Relaxed structures: Cd5S4Se

Films of Cd5S4Se with (11-20) faces were cut to different thicknesses. Each has the bulk's composition, and bare surfaces. Indices refer to the conventional cell of the ordered crystal (R3m). On the cubic axes of the simpler crystal in which S and Se aren't told apart, (11-20) is of the type {110}. The in-plane lattice was held at the bulk's, and all atoms relaxed.

Cd5S4Se (R3m), relaxed in r2SCAN:
{"group": "R3m", "cell": {"a": 4.191, "c": 51.375}, "sites": [["Cd", "3a", 0, 0, 0.2], ["Cd", "3a", 0, 0, 0.4023], ["Cd", "3a", 0, 0, 0.5989], ["Cd", "3a", 0, 0, 0.8011], ["Cd", "3a", 0, 0, 0.9978], ["S", "3a", 0, 0, 0.2496], ["S", "3a", 0, 0, 0.4517], ["S", "3a", 0, 0, 0.6485], ["S", "3a", 0, 0, 0.8507], ["Se", "3a", 0, 0, 0.0495]]}

The (11-20) surface of Cd5S4Se (R3m), 4.2 Å film, relaxed in r2SCAN:
20
Lattice="17.2958 -0.0004 0 -1.0154 7.1876 0 0 0 15.0766" pbc="T T F"
Se 14.384 3.073 6.145
S 11.345 0.135 6.354
S 4.227 1.657 6.365
S 7.283 4.489 6.363
S 0.156 6.011 6.36
Cd 13.569 0.846 7.196
Cd 6.461 2.312 7.206
Cd 16.65 3.805 7.162
Cd 9.514 5.147 7.21
Cd 2.391 6.664 7.199
Cd 17.158 0.211 7.914
Cd 10.022 1.553 7.866
Cd 2.899 3.07 7.877
Cd 13.062 4.44 7.881
Cd 5.953 5.906 7.87
S 7.79 0.895 8.713
S 0.663 2.417 8.717
S 10.838 3.729 8.723
S 3.719 5.251 8.712
Se 13.876 6.667 8.932

The (11-20) surface of Cd5S4Se (R3m), 6.2 Å film, relaxed in r2SCAN:
30
Lattice="17.2958 -0.0004 0 -1.0154 7.1876 0 0 0 17.1531" pbc="T T F"
Se 14.237 3.269 6.211
S 11.15 0.309 6.379
S 4.109 1.77 6.392
S 7.149 4.627 6.39
S 0.09 6.088 6.388
Cd 13.508 0.876 6.805
Cd 6.46 2.316 6.88
Cd 16.678 3.77 6.865
Cd 9.5 5.171 6.883
Cd 2.439 6.635 6.878
S 7.725 0.944 8.577
Cd 10.273 1.276 8.577
S 0.648 2.42 8.577
Cd 3.202 2.743 8.577
S 10.774 3.802 8.577
Cd 13.337 4.103 8.577
S 3.702 5.267 8.577
Cd 6.249 5.6 8.577
Se 13.862 6.718 8.577
Cd -0.783 7.067 8.577
Cd 13.508 0.876 10.348
Cd 6.46 2.316 10.273
Cd 16.678 3.77 10.289
Cd 9.5 5.171 10.27
Cd 2.439 6.635 10.275
S 11.15 0.309 10.774
S 4.109 1.77 10.761
S 7.149 4.627 10.763
S 0.09 6.088 10.765
Se 14.237 3.269 10.942

The (11-20) surface of Cd5S4Se (R3m), 8.3 Å film, relaxed in r2SCAN:
40
Lattice="17.2958 -0.0004 0 -1.0154 7.1876 0 0 0 19.2297" pbc="T T F"
Se 14.267 3.24 6.098
S 11.164 0.297 6.342
S 4.135 1.755 6.355
S 7.141 4.616 6.354
S 0.098 6.082 6.358
Cd 13.487 0.92 6.907
Cd 6.437 2.347 7.026
Cd 16.628 3.81 6.984
Cd 9.443 5.213 7.008
Cd 2.4 6.677 7.02
Cd 13.237 4.192 8.313
Cd 10.228 1.339 8.423
Cd 3.142 2.819 8.398
Cd 6.171 5.671 8.414
Cd -0.861 7.149 8.412
S 0.623 2.465 8.647
S 10.728 3.839 8.648
S 7.709 0.974 8.675
S 3.657 5.308 8.682
Se 13.817 6.753 8.662
S 4.165 1.714 10.548
S 11.235 0.245 10.581
Se 14.325 3.159 10.568
S 7.201 4.568 10.555
S 0.115 6.059 10.582
Cd 6.678 2.077 10.815
Cd -0.354 3.555 10.818
Cd 9.72 4.933 10.806
Cd 2.635 6.413 10.832
Cd 13.744 0.598 10.917
Cd 17.135 0.216 12.245
Cd 9.951 1.619 12.221
Cd 2.907 3.084 12.21
Cd 5.929 5.941 12.204
Cd 12.98 4.514 12.322
S 7.648 1.022 12.876
S 0.606 2.488 12.872
S 10.656 3.891 12.888
S 3.628 5.348 12.875
Se 13.759 6.834 13.132
